Relaxed structures: CaPtPdIn

Films of CaPtPdIn with (110) faces were cut to different thicknesses. Each has the bulk's composition, and bare surfaces. The in-plane lattice was held at the bulk's, and all atoms relaxed.

CaPtPdIn (F-43m), relaxed in PBEsol:
{"group": "F-43m", "cell": {"a": 6.659}, "sites": [["Ca", "4a", 0, 0, 0], ["In", "4b", 0, 0, 0.5], ["Pd", "4c", 0.25, 0.25, 0.25], ["Pt", "4d", 0.25, 0.25, 0.75]]}

CaPtPdIn (F-43m), relaxed in r2SCAN+SOC:
{"group": "F-43m", "cell": {"a": 6.711}, "sites": [["Ca", "4a", 0, 0, 0], ["In", "4b", 0, 0, 0.5], ["Pd", "4c", 0.25, 0.25, 0.25], ["Pt", "4d", 0.25, 0.25, 0.75]]}

The (110) surface of CaPtPdIn (F-43m), 4.7 Å film, relaxed in r2SCAN:
8
Lattice="6.7155 0 0 0 4.7486 0 0 0 15.3546" pbc="T T F"
Ca 3.314 2.374 6.068
In 0.02 2.374 6.601
Pd 5.323 0 6.793
Pt 1.416 0 6.862
Pt 4.774 2.374 8.493
Pd 1.965 2.374 8.562
In 3.377 0 8.753
Ca 6.672 0 9.287

The (110) surface of CaPtPdIn (F-43m), 4.7 Å film, relaxed in PBEsol:
8
Lattice="6.6591 0 0 0 4.7087 0 0 0 15.3546" pbc="T T F"
Ca 3.292 2.354 6.074
In 0.018 2.354 6.588
Pd 5.275 0 6.81
Pt 1.404 0 6.868
Pd 1.946 2.354 8.545
Pt 4.734 2.354 8.487
In 3.347 0 8.766
Ca 6.621 0 9.28

The (110) surface of CaPtPdIn (F-43m), 4.7 Å film, relaxed in r2SCAN+SOC:
8
Lattice="6.711 0 0 0 4.7454 0 0 0 15.3546" pbc="T T F"
Ca 3.31 2.373 6.059
In 0.021 2.373 6.598
Pd 5.323 0 6.797
Pt 1.413 0 6.867
Pt 4.768 2.373 8.487
Pd 1.968 2.373 8.558
In 3.376 0 8.757
Ca 6.665 0 9.295

The (110) surface of CaPtPdIn (F-43m), 7.1 Å film, relaxed in r2SCAN:
12
Lattice="6.7155 0 0 0 4.7486 0 0 0 17.7092" pbc="T T F"
Ca 3.341 2.374 6.21
In 0.021 2.374 6.59
Pt 1.561 0 6.683
Pd 5.164 0 6.674
In 3.348 0 8.855
Ca 6.696 0 8.855
Pd 1.852 2.374 8.855
Pt 4.866 2.374 8.855
Pt 1.561 0 11.026
Pd 5.164 0 11.035
In 0.021 2.374 11.12
Ca 3.341 2.374 11.499

The (110) surface of CaPtPdIn (F-43m), 7.1 Å film, relaxed in PBEsol:
12
Lattice="6.6591 0 0 0 4.7087 0 0 0 17.7092" pbc="T T F"
Ca 3.312 2.354 6.22
In 0.017 2.354 6.608
Pt 1.549 0 6.692
Pd 5.115 0 6.698
In 3.321 0 8.855
Ca 6.648 0 8.855
Pd 1.843 2.354 8.855
Pt 4.826 2.354 8.855
Pt 1.549 0 11.017
Pd 5.115 0 11.012
In 0.017 2.354 11.101
Ca 3.312 2.354 11.49

The (110) surface of CaPtPdIn (F-43m), 7.1 Å film, relaxed in r2SCAN+SOC:
12
Lattice="6.711 0 0 0 4.7454 0 0 0 17.7092" pbc="T T F"
Ca 3.338 2.373 6.204
In 0.024 2.373 6.592
Pt 1.557 0 6.682
Pd 5.162 0 6.675
In 3.345 0 8.855
Ca 6.69 0 8.855
Pd 1.852 2.373 8.855
Pt 4.863 2.373 8.855
Pt 1.557 0 11.027
Pd 5.162 0 11.035
In 0.024 2.373 11.117
Ca 3.338 2.373 11.505

The (110) surface of CaPtPdIn (F-43m), 9.4 Å film, relaxed in r2SCAN:
16
Lattice="6.7155 0 0 0 4.7486 0 0 0 20.0638" pbc="T T F"
Ca 3.31 2.374 5.749
In 0.007 2.374 6.251
Pd 5.343 0 6.504
Pt 1.401 0 6.555
Pd 1.937 2.374 8.241
Pt 4.773 2.374 8.192
In 3.383 0 8.395
Ca 6.709 0 9.114
Ca 3.351 2.374 10.95
In 0.025 2.374 11.669
Pd 5.294 0 11.823
Pt 1.415 0 11.872
Pt 4.758 2.374 13.509
Pd 1.985 2.374 13.56
In 3.365 0 13.812
Ca 6.668 0 14.314

The (110) surface of CaPtPdIn (F-43m), 9.4 Å film, relaxed in PBEsol:
16
Lattice="6.6591 0 0 0 4.7087 0 0 0 20.0638" pbc="T T F"
Ca 3.288 2.354 5.81
In 0.007 2.354 6.279
Pt 1.396 0 6.601
Pd 5.288 0 6.563
Pt 4.745 2.354 8.239
Pd 1.909 2.354 8.28
In 3.349 0 8.476
Ca 6.654 0 9.12
Ca 3.324 2.354 10.943
In 0.02 2.354 11.588
Pt 1.416 0 11.825
Pd 5.238 0 11.783
Pd 1.958 2.354 13.501
Pt 4.726 2.354 13.462
In 3.337 0 13.785
Ca 6.618 0 14.254

The (110) surface of CaPtPdIn (F-43m), 9.4 Å film, relaxed in r2SCAN+SOC:
16
Lattice="6.711 0 0 0 4.7454 0 0 0 20.0638" pbc="T T F"
Ca 3.306 2.373 5.733
In 0.008 2.373 6.243
Pd 5.343 0 6.503
Pt 1.396 0 6.553
Pd 1.94 2.373 8.227
Pt 4.766 2.373 8.181
In 3.381 0 8.391
Ca 6.703 0 9.119
Ca 3.348 2.373 10.945
In 0.026 2.373 11.673
Pd 5.296 0 11.836
Pt 1.411 0 11.883
Pt 4.752 2.373 13.511
Pd 1.987 2.373 13.561
In 3.363 0 13.82
Ca 6.662 0 14.33
